Relaxed structures: GaAlNP

In GaAlNP, every P atom was replaced by As or Sb. Each began in the structure of GaAlNP, and the atoms and the lattice relaxed within its symmetry.

GaAlNSb (P3m1), unstable to distortion according to a learned potential, relaxed in PBEsol (VASP):
{"group": "P3m1", "cell": {"a": 3.602, "c": 6.622}, "sites": [["Al", "1b", "1/3", "2/3", 0.9073], ["Ga", "1a", 0, 0, 0.5579], ["N", "1b", "1/3", "2/3", 0.6254], ["Sb", "1a", 0, 0, 0.1458]]}

GaAlNAs (P3m1), held on the lattice of GaAlNP, relaxed in PBEsol (VASP):
{"group": "P3m1", "cell": {"a": 3.499, "c": 5.821}, "sites": [["Al", "1b", "1/3", "2/3", 0.9406], ["As", "1a", 0, 0, 0.133], ["Ga", "1a", 0, 0, 0.5404], ["N", "1b", "1/3", "2/3", 0.6224]]}
